Relaxed structures: Mn3Co3GaGe

In Mn3Co3GaGe, every Ge atom was replaced by Si, Sn or Pb. Each began in the structure of Mn3Co3GaGe, and the atoms and the lattice relaxed within its symmetry.

Mn3Co3GaGe (P4mm), spin-polarized, relaxed in PBEsol (GPAW):
{"group": "P4mm", "cell": {"a": 3.823, "c": 6.307}, "sites": [["Co", "1b", 0.5, 0.5, 0.0034], ["Co", "2c", 0, 0.5, 0.7455], ["Ga", "1a", 0, 0, 0.9868], ["Ge", "1a", 0, 0, 0.5086], ["Mn", "1b", 0.5, 0.5, 0.51], ["Mn", "2c", 0, 0.5, 0.2501]]}

Mn3Co3GaPb (P4mm), held on the lattice of Mn3Co3GaGe, spin-polarized, relaxed in PBEsol (GPAW):
{"group": "P4mm", "cell": {"a": 3.823, "c": 6.308}, "sites": [["Co", "1b", 0.5, 0.5, 0.0038], ["Co", "2c", 0, 0.5, 0.7702], ["Ga", "1a", 0, 0, 0.9885], ["Mn", "1b", 0.5, 0.5, 0.5065], ["Mn", "2c", 0, 0.5, 0.2272], ["Pb", "1a", 0, 0, 0.5063]]}
